Monoclinic MgHg2S2Se from first principles

MgHg2S2Se was built from CdHg2S2Se (C2; itself made from HgS by substitution) by replacing Cd by Mg.

Structure relaxed by r2SCAN+rVV10 in the program VASP. Also run on that structure: the hybrid HSE06 (VASP) and AK13 (VASP). Relaxed separately: rev-vdW-DF2 (VASP).

Computing times, on virtual CPUs of a shared Intel Xeon server
Method | k-points | One run
r2SCAN+rVV10 (VASP) | 7×7×3 | 3.6 min on 2 CPUs
rev-vdW-DF2 (VASP) | 7×7×3 | 1.9 min on 1 CPU
AK13 (VASP) | 7×7×3 | 67 s on 1 CPU
r2SCAN (VASP) | 7×7×3 | 5.3 min on 1 CPU
HSE06 (VASP) | 4×4×2 | 1.7 min on 6 CPUs
One run is the wall time to compute the 6-atom cell from scratch, at fixed geometry with those k-points, plus any analysis of its bands, orbitals and charges, which differs between methods.

Spin-orbit coupling is left out of the properties listed below, though the crystal holds Hg. The formation energy's elemental references include the S8 molecule. AK13 is Armiento and Kümmel's GGA for exchange, whose potential mimics the derivative discontinuity, with no correlation.

The crystal is monoclinic (C2). Its primitive cell in POSCAR format:
MgHg2S2Se
1.0
3.4126 -2.1212 0.207
3.4126 2.1212 0.207
0.5254 0 9.7854
S Se Mg Hg
2 1 1 2
Direct
0.5138 0.9497 0.3587
0.0503 0.4862 0.6413
0.5136 0.4864 0
0.6465 0.3535 0.5
0.2932 0.0173 0.8222
0.9827 0.7068 0.1778

Mg has 4 S at 2.49 to 2.51 Å.

Band gap (eV): r2SCAN+rVV10 gives 1.31, HSE06 gives 1.91, rev-vdW-DF2 gives 0.91, AK13 gives 1.84
Formation energy (eV/atom): r2SCAN+rVV10 gives −0.683, rev-vdW-DF2 gives −0.596
Volume per atom (Å³): r2SCAN+rVV10 gives 23.53, rev-vdW-DF2 gives 23.55
Harmonic-mean electron mass (m_e): r2SCAN+rVV10 gives 0.358, AK13 gives 0.500
Harmonic-mean hole mass (m_e): r2SCAN+rVV10 gives 0.68, rev-vdW-DF2 gives 0.64, AK13 gives 0.99

In r2SCAN+rVV10 the gap is indirect; the valence edge is mainly Se p.